Relaxed structures: BaCaTi2O6

In BaCaTi2O6, every Ti atom was replaced by Zr, Nb or Sn. Each began in the structure of BaCaTi2O6, and the atoms and the lattice relaxed within its symmetry.

BaCaNb2O6 (Amm2), relaxed in PBEsol (VASP):
{"group": "Amm2", "cell": {"a": 8.055, "b": 5.674, "c": 5.734}, "sites": [["Ba", "2a", 0, 0, 0.9895], ["Ca", "2b", 0.5, 0, 0.0505], ["Nb", "4c", 0.2543, 0, 0.491], ["O", "2a", 0, 0, 0.4916], ["O", "2b", 0.5, 0, 0.4799], ["O", "8f", 0.2587, 0.2476, 0.2372]]}

BaCaSn2O6 (Amm2), unstable to distortion according to a learned potential, relaxed in PBEsol (VASP):
{"group": "Amm2", "cell": {"a": 8.137, "b": 5.756, "c": 5.817}, "sites": [["Ba", "2a", 0, 0, 0.9958], ["Ca", "2b", 0.5, 0, 0.0595], ["O", "2a", 0, 0, 0.4944], ["O", "2b", 0.5, 0, 0.4663], ["O", "8f", 0.2592, 0.2405, 0.233], ["Sn", "4c", 0.2536, 0, 0.4971]]}

BaCaZr2O6 (Amm2), held on the lattice of BaCaTi2O6, relaxed in PBEsol (VASP):
{"group": "Amm2", "cell": {"a": 7.771, "b": 5.55, "c": 5.602}, "sites": [["Ba", "2a", 0, 0, 0.0036], ["Ca", "2b", 0.5, 0, 0.0491], ["O", "2a", 0, 0, 0.4733], ["O", "2b", 0.5, 0, 0.4553], ["O", "8f", 0.2616, 0.2331, 0.2337], ["Zr", "4c", 0.2544, 0, 0.5131]]}
